Orthorhombic ZrRuN from first principles

ZrRuN was modelled from ZrTiN (Pmn21; itself made from Ti2N by substitution) by replacing Ti by Ru.

Structure relaxed by PBE in the program VASP. Also run on that structure: r2SCAN (VASP). Relaxed separately: the machine-learned potential MACE-MPA-0.

Computing times, on virtual CPUs of a shared server
Method | k-points | One run
PBE (VASP) | 11×7×7 | 86 s on 1 CPU
r2SCAN (VASP) | 11×7×7 | 3.3 min on 1 CPU
MACE-MPA-0 | n/a | under 1 s on 1 CPU
One run is the wall time to compute the 6-atom cell from scratch, at fixed geometry with those k-points, plus any analysis of its bands, orbitals and charges, which differs between methods.

The density of states is a broadened average over interpolated bands, and can be 20% or more from the value at the Fermi level itself.

data_ZrRuN
_symmetry_space_group_name_H-M 'Pmn21'
_symmetry_Int_Tables_number 31
_cell_length_a 3.237
_cell_length_b 4.987
_cell_length_c 5.025
_cell_angle_alpha 90
_cell_angle_beta 90
_cell_angle_gamma 90
loop_
_atom_site_label
_atom_site_fract_x
_atom_site_fract_y
_atom_site_fract_z
N1 0 0.7859 0.011
Ru1 0 0.1225 0.7457
Zr1 0 0.3872 0.2433

Property | PBE | MACE-MPA-0 | r2SCAN
Formation energy (eV/atom) | −0.567 | −0.644 | n/a
Volume per atom (Å³) | 13.52 | 13.31 | n/a
Bulk modulus (GPa) | n/a | 169 | n/a
Density of states at E_F (states/eV per atom) | 0.57 | n/a | 0.49

It has no band gap in PBE, and the states at the Fermi level are mainly Ru d and Zr d.

At 0 K, MACE-MPA-0 finds no imaginary vibration in a supercell of 48 atoms.